Monoclinic Hf4TeSe3 from first principles

Hf4TeSe3 was modelled from HfSe (I41md) by replacing 25% of the Se by Te in an ordered pattern.

How was it computed?
We optimised the atoms and lattice with plane-wave r2SCAN in our DFT code, keeping the symmetry. For comparison we relaxed it with PBEsol (our DFT code) and the machine-learned potential PET-OMat-S.

Computing times, on virtual CPUs of a shared AMD EPYC server
Method | k-points | One run
r2SCAN (our DFT code) | 5×5×5 | 1.7 min on 1 CPU
PBEsol (our DFT code) | 5×5×5 | 62 s on 1 CPU
HSE06 (our DFT code) | 3×3×3 | 2.1 min on 1 CPU
N12-SX (VASP) | 3×3×3 | not given
PET-OMat-S | n/a | under 1 s on 1 CPU
One run is the wall time to compute the 8-atom cell from scratch, at fixed geometry with those k-points, plus any analysis of its bands, orbitals and charges, which differs between methods. Semilocal runs correct the energies, forces and stresses of HSE06 (our DFT code) and N12-SX (VASP) for a coarse k-mesh, and a single run's time leaves them out.

Where are the atoms?
data_Hf4TeSe3
_symmetry_space_group_name_H-M 'C2'
_symmetry_Int_Tables_number 5
_cell_length_a 5.112
_cell_length_b 12.519
_cell_length_c 5.111
_cell_angle_alpha 90
_cell_angle_beta 90.26
_cell_angle_gamma 90
loop_
_atom_site_label
_atom_site_fract_x
_atom_site_fract_y
_atom_site_fract_z
Te1 0 0.4138 0
Se1 0 0.9184 0.5
Se2 0.2463 0.1674 0.2483
Hf1 0 0.0041 0
Hf2 0 0.5053 0.5
Hf3 0.2412 0.7458 0.2579

What does the calculation predict?
Formation energy (eV/atom): r2SCAN gives −1.120, PBEsol gives −1.079, PET-OMat-S gives −0.959
Volume per atom (Å³): r2SCAN gives 20.44, PBEsol gives 19.86, PET-OMat-S gives 20.58
Bulk modulus (GPa): PBEsol gives 132, PET-OMat-S gives 125
Shear modulus (GPa): PBEsol gives 72, PET-OMat-S gives 69
Debye temperature from elasticity (K): PBEsol gives 309, PET-OMat-S gives 304

It has no band gap in r2SCAN. It has none in HSE06 or N12-SX either.

What is known of its stability?
At 0 K, r2SCAN finds no imaginary vibration at the zone centre. Its r2SCAN energy of mixing from HfSe and HfTe in the I41md structure is +43 meV/atom.